Relaxed structures: ZnSiO3

The amount of Pt in ZnSiO3 was varied, by putting it in place of one Zn atom in cells of 70, 40 and 20 atoms. In each cell the atoms and the lattice relaxed.

Pt substituting for Zn in ZnSiO3 (R-3), 7.14% Pt, spin-polarized, relaxed in HSE06:
{"group": "R3", "cell": {"a": 12.563, "c": 13.95}, "sites": [["O", "9b", 0.0033, 0.6522, 0.4027], ["O", "9b", 0.0178, 0.3373, 0.9289], ["O", "9b", 0.0294, 0.9015, 0.7369], ["O", "9b", 0.0345, 0.5536, 0.9296], ["O", "9b", 0.0448, 0.5881, 0.2607], ["O", "9b", 0.0527, 0.8871, 0.0657], ["O", "9b", 0.0641, 0.923, 0.41], ["O", "9b", 0.0643, 0.573, 0.5918], ["O", "9b", 0.1224, 0.3762, 0.0716], ["O", "9b", 0.1297, 0.0326, 0.2706], ["O", "9b", 0.1401, 0.063, 0.5956], ["O", "9b", 0.1465, 0.367, 0.4044], ["O", "9b", 0.1593, 0.3996, 0.7359], ["O", "9b", 0.1624, 0.0516, 0.9265], ["Pt", "3a", 0, 0, 0.1443], ["Si", "3a", 0, 0, 0.3481], ["Si", "3a", 0, 0, 0.6608], ["Si", "9b", 0.0466, 0.2384, 0.0034], ["Si", "9b", 0.0481, 0.2396, 0.3301], ["Si", "9b", 0.1415, 0.7133, 0.6581], ["Si", "9b", 0.1431, 0.7146, 0.3387], ["Zn", "3a", 0, 0, 0.8695], ["Zn", "9b", 0.048, 0.2375, 0.5362], ["Zn", "9b", 0.0492, 0.2388, 0.7967], ["Zn", "9b", 0.1423, 0.7164, 0.1309], ["Zn", "9b", 0.144, 0.7141, 0.8672]]}

Pt substituting for Zn in ZnSiO3 (R-3), 7.14% Pt, spin-polarized, relaxed in PBEsol:
{"group": "R3", "cell": {"a": 12.598, "c": 13.907}, "sites": [["O", "9b", 0.003, 0.6521, 0.4032], ["O", "9b", 0.0176, 0.3373, 0.9282], ["O", "9b", 0.0297, 0.9018, 0.7376], ["O", "9b", 0.0348, 0.5541, 0.9291], ["O", "9b", 0.0451, 0.5881, 0.2597], ["O", "9b", 0.0526, 0.8872, 0.0658], ["O", "9b", 0.0635, 0.5724, 0.5908], ["O", "9b", 0.064, 0.9225, 0.4116], ["O", "9b", 0.1225, 0.3762, 0.0725], ["O", "9b", 0.1297, 0.033, 0.2712], ["O", "9b", 0.1403, 0.063, 0.595], ["O", "9b", 0.1465, 0.3673, 0.4052], ["O", "9b", 0.1594, 0.3993, 0.7363], ["O", "9b", 0.1621, 0.0514, 0.9254], ["Pt", "3a", 0, 0, 0.1446], ["Si", "3a", 0, 0, 0.3493], ["Si", "3a", 0, 0, 0.6606], ["Si", "9b", 0.0465, 0.2385, 0.0032], ["Si", "9b", 0.0485, 0.2399, 0.3303], ["Si", "9b", 0.1413, 0.7132, 0.6574], ["Si", "9b", 0.1431, 0.7145, 0.3388], ["Zn", "3a", 0, 0, 0.8691], ["Zn", "9b", 0.0478, 0.2373, 0.5363], ["Zn", "9b", 0.0495, 0.239, 0.7967], ["Zn", "9b", 0.142, 0.7168, 0.1312], ["Zn", "9b", 0.1452, 0.7138, 0.8665]]}

Pt substituting for Zn in ZnSiO3 (R-3), 7.14% Pt, spin-polarized, relaxed in r2SCAN:
{"group": "R3", "cell": {"a": 12.573, "c": 13.918}, "sites": [["O", "9b", 0.0033, 0.6525, 0.4029], ["O", "9b", 0.0176, 0.3373, 0.9286], ["O", "9b", 0.0297, 0.9017, 0.7373], ["O", "9b", 0.0348, 0.5538, 0.9293], ["O", "9b", 0.045, 0.588, 0.2603], ["O", "9b", 0.0529, 0.8868, 0.0657], ["O", "9b", 0.0638, 0.5727, 0.5911], ["O", "9b", 0.0639, 0.9226, 0.4109], ["O", "9b", 0.1225, 0.3762, 0.0721], ["O", "9b", 0.13, 0.0331, 0.2711], ["O", "9b", 0.1402, 0.0629, 0.5953], ["O", "9b", 0.1464, 0.3673, 0.4048], ["O", "9b", 0.1593, 0.3995, 0.7362], ["O", "9b", 0.1621, 0.0516, 0.9261], ["Pt", "3a", 0, 0, 0.1444], ["Si", "3a", 0, 0, 0.3492], ["Si", "3a", 0, 0, 0.6605], ["Si", "9b", 0.0465, 0.2385, 0.0035], ["Si", "9b", 0.0482, 0.2397, 0.33], ["Si", "9b", 0.1413, 0.7132, 0.6575], ["Si", "9b", 0.1432, 0.7146, 0.339], ["Zn", "3a", 0, 0, 0.8684], ["Zn", "9b", 0.0479, 0.2375, 0.5357], ["Zn", "9b", 0.0494, 0.239, 0.7973], ["Zn", "9b", 0.1421, 0.7167, 0.1316], ["Zn", "9b", 0.1444, 0.7139, 0.8664]]}

Pt substituting for Zn in ZnSiO3 (R-3), 7.14% Pt, spin-polarized, relaxed in r2SCAN+rVV10:
{"group": "R3", "cell": {"a": 12.553, "c": 13.857}, "sites": [["O", "9b", 0.0039, 0.3509, 0.4051], ["O", "9b", 0.0175, 0.6809, 0.9302], ["O", "9b", 0.0333, 0.1302, 0.729], ["O", "9b", 0.034, 0.4798, 0.9282], ["O", "9b", 0.0429, 0.4557, 0.2609], ["O", "9b", 0.0515, 0.162, 0.0742], ["O", "9b", 0.0629, 0.1402, 0.4049], ["O", "9b", 0.0662, 0.4927, 0.5968], ["O", "9b", 0.1237, 0.7454, 0.0734], ["O", "9b", 0.128, 0.0982, 0.2624], ["O", "9b", 0.1413, 0.0775, 0.5888], ["O", "9b", 0.1476, 0.7794, 0.4043], ["O", "9b", 0.1577, 0.7607, 0.7425], ["O", "9b", 0.1663, 0.1134, 0.934], ["Pt", "3a", 0, 0, 0.8557], ["Si", "3a", 0, 0, 0.3398], ["Si", "3a", 0, 0, 0.6506], ["Si", "9b", 0.0465, 0.8079, 0.0095], ["Si", "9b", 0.0479, 0.8098, 0.3275], ["Si", "9b", 0.1413, 0.4281, 0.663], ["Si", "9b", 0.1419, 0.427, 0.3368], ["Zn", "3a", 0, 0, 0.1322], ["Zn", "9b", 0.0472, 0.8112, 0.8009], ["Zn", "9b", 0.0501, 0.8088, 0.5346], ["Zn", "9b", 0.1437, 0.4276, 0.869], ["Zn", "9b", 0.1437, 0.4292, 0.1314]]}

Pt substituting for Zn in ZnSiO3 (R-3), 12.5% Pt, spin-polarized, relaxed in HSE06:
{"group": "R3", "cell": {"a": 9.504, "c": 14.055}, "sites": [["O", "9b", 0.0017, 0.3141, 0.0733], ["O", "9b", 0.0048, 0.812, 0.0732], ["O", "9b", 0.0146, 0.8532, 0.7303], ["O", "9b", 0.0254, 0.1725, 0.5917], ["O", "9b", 0.0259, 0.6698, 0.5964], ["O", "9b", 0.1427, 0.4727, 0.6012], ["O", "9b", 0.1619, 0.0196, 0.2641], ["O", "9b", 0.1709, 0.1459, 0.4049], ["Pt", "3a", 0, 0, 0.855], ["Si", "3a", 0, 0, 0.3393], ["Si", "3a", 0, 0, 0.6529], ["Si", "9b", 0.1667, 0.3346, 0.997], ["Si", "9b", 0.1672, 0.3345, 0.6725], ["Zn", "3a", 0, 0, 0.1288], ["Zn", "9b", 0.0026, 0.5023, 0.1323], ["Zn", "9b", 0.0033, 0.5031, 0.8711]]}

Pt substituting for Zn in ZnSiO3 (R-3), 12.5% Pt, spin-polarized, relaxed in PBEsol:
{"group": "R3", "cell": {"a": 9.529, "c": 14.018}, "sites": [["O", "9b", 0.0019, 0.3147, 0.074], ["O", "9b", 0.0048, 0.8123, 0.0741], ["O", "9b", 0.014, 0.8529, 0.73], ["O", "9b", 0.0251, 0.1731, 0.5905], ["O", "9b", 0.0259, 0.6701, 0.5958], ["O", "9b", 0.1429, 0.4732, 0.6009], ["O", "9b", 0.1617, 0.0194, 0.2636], ["O", "9b", 0.1711, 0.1468, 0.4057], ["Pt", "3a", 0, 0, 0.8547], ["Si", "3a", 0, 0, 0.3398], ["Si", "3a", 0, 0, 0.6519], ["Si", "9b", 0.167, 0.3347, 0.6727], ["Si", "9b", 0.1671, 0.3348, 0.9971], ["Zn", "3a", 0, 0, 0.1294], ["Zn", "9b", 0.001, 0.5016, 0.133], ["Zn", "9b", 0.0037, 0.5035, 0.8709]]}

Pt substituting for Zn in ZnSiO3 (R-3), 12.5% Pt, spin-polarized, relaxed in r2SCAN:
{"group": "R3", "cell": {"a": 9.512, "c": 14.032}, "sites": [["O", "9b", 0.0015, 0.3146, 0.0739], ["O", "9b", 0.0048, 0.8123, 0.0736], ["O", "9b", 0.014, 0.8525, 0.7298], ["O", "9b", 0.025, 0.1726, 0.5909], ["O", "9b", 0.0259, 0.6697, 0.596], ["O", "9b", 0.1422, 0.4723, 0.6014], ["O", "9b", 0.1617, 0.0192, 0.2639], ["O", "9b", 0.171, 0.1463, 0.4052], ["Pt", "3a", 0, 0, 0.8549], ["Si", "3a", 0, 0, 0.3397], ["Si", "3a", 0, 0, 0.6518], ["Si", "9b", 0.1669, 0.3348, 0.9969], ["Si", "9b", 0.1671, 0.3345, 0.6728], ["Zn", "3a", 0, 0, 0.13], ["Zn", "9b", 0.0019, 0.5022, 0.1332], ["Zn", "9b", 0.0035, 0.5033, 0.8704]]}

Pt substituting for Zn in ZnSiO3 (R-3), 12.5% Pt, spin-polarized, relaxed in r2SCAN+rVV10:
{"group": "R3", "cell": {"a": 9.496, "c": 13.969}, "sites": [["O", "9b", 0.0015, 0.3146, 0.0742], ["O", "9b", 0.0048, 0.8125, 0.0738], ["O", "9b", 0.0138, 0.8523, 0.7299], ["O", "9b", 0.025, 0.1726, 0.5906], ["O", "9b", 0.0259, 0.6696, 0.5956], ["O", "9b", 0.1419, 0.4719, 0.601], ["O", "9b", 0.1616, 0.0191, 0.2637], ["O", "9b", 0.171, 0.1464, 0.4055], ["Pt", "3a", 0, 0, 0.8551], ["Si", "3a", 0, 0, 0.34], ["Si", "3a", 0, 0, 0.6516], ["Si", "9b", 0.1669, 0.3349, 0.9967], ["Si", "9b", 0.1671, 0.3345, 0.673], ["Zn", "3a", 0, 0, 0.1307], ["Zn", "9b", 0.0016, 0.5022, 0.1337], ["Zn", "9b", 0.0034, 0.5032, 0.8699]]}

Pt substituting for Zn in ZnSiO3 (R-3), 25% Pt, spin-polarized, relaxed in HSE06:
20
Lattice="-2.3773 4.1176 0 -4.7546 0 0 0 2.7451 9.5186" pbc="T T T"
Si -2.377 1.373 0.013
Si -4.755 2.745 0.159
O -0.932 1.542 1.089
O -3.246 2.54 1.089
O -5.331 4.154 1.089
Zn -2.377 4.118 1.843
Zn -2.377 1.373 2.869
O -4.178 1.337 3.71
O -1.507 2.95 3.71
O -3.824 3.948 3.71
Si -4.755 2.745 4.596
Si -2.377 4.118 4.757
O -3.28 2.884 5.671
O -5.612 3.953 5.671
O -2.994 5.516 5.671
Zn -4.755 5.49 6.637
Pt -4.755 2.745 7.49
O -1.828 2.712 8.632
O -3.87 4.344 8.632
O -6.189 5.297 8.632

Pt substituting for Zn in ZnSiO3 (R-3), 25% Pt, spin-polarized, relaxed in PBEsol:
20
Lattice="-2.3818 4.1254 0 -4.7636 0 0 0 2.7502 9.5026" pbc="T T T"
Si -2.382 1.375 0.015
Si -4.764 2.75 0.169
O -0.932 1.54 1.097
O -3.249 2.548 1.097
O -5.345 4.163 1.097
Zn -2.382 4.125 1.852
Zn -2.382 1.375 2.87
O -4.185 1.338 3.686
O -1.512 2.955 3.686
O -3.83 3.957 3.686
Si -4.764 2.75 4.582
Si -2.382 4.125 4.747
O -3.281 2.879 5.657
O -5.616 3.97 5.657
O -3.012 5.528 5.657
Zn -4.764 5.5 6.67
Pt -4.764 2.75 7.462
O -1.828 2.715 8.612
O -3.88 4.351 8.612
O -6.201 5.31 8.612

Pt substituting for Zn in ZnSiO3 (R-3), 25% Pt, spin-polarized, relaxed in r2SCAN:
20
Lattice="-2.3786 4.1198 0 -4.7571 0 0 0 2.7465 9.5233" pbc="T T T"
Si -2.379 1.373 0.018
Si -4.757 2.747 0.17
O -0.93 1.539 1.098
O -3.246 2.545 1.098
O -5.338 4.156 1.098
Zn -2.379 4.12 1.861
Zn -2.379 1.373 2.866
O -4.179 1.338 3.7
O -1.509 2.95 3.7
O -3.826 3.951 3.7
Si -4.757 2.747 4.586
Si -2.379 4.12 4.756
O -3.276 2.879 5.663
O -5.612 3.963 5.663
O -3.004 5.518 5.663
Zn -4.757 5.493 6.659
Pt -4.757 2.747 7.487
O -1.833 2.713 8.642
O -3.87 4.35 8.642
O -6.191 5.296 8.642

Pt substituting for Zn in ZnSiO3 (R-3), 25% Pt, spin-polarized, relaxed in r2SCAN+rVV10:
20
Lattice="-2.3746 4.1128 0 -4.7491 0 0 0 2.7419 9.4768" pbc="T T T"
Si -2.375 1.371 0.014
Si -4.749 2.742 0.173
O -0.928 1.535 1.094
O -3.24 2.542 1.094
O -5.331 4.149 1.094
Zn -2.375 4.113 1.863
Zn -2.375 1.371 2.851
O -4.173 1.335 3.676
O -1.506 2.946 3.676
O -3.819 3.944 3.676
Si -4.749 2.742 4.561
Si -2.375 4.113 4.737
O -3.268 2.871 5.638
O -5.601 3.96 5.638
O -3.003 5.508 5.638
Zn -4.749 5.484 6.648
Pt -4.749 2.742 7.447
O -1.832 2.708 8.591
O -3.862 4.346 8.591
O -6.178 5.285 8.591
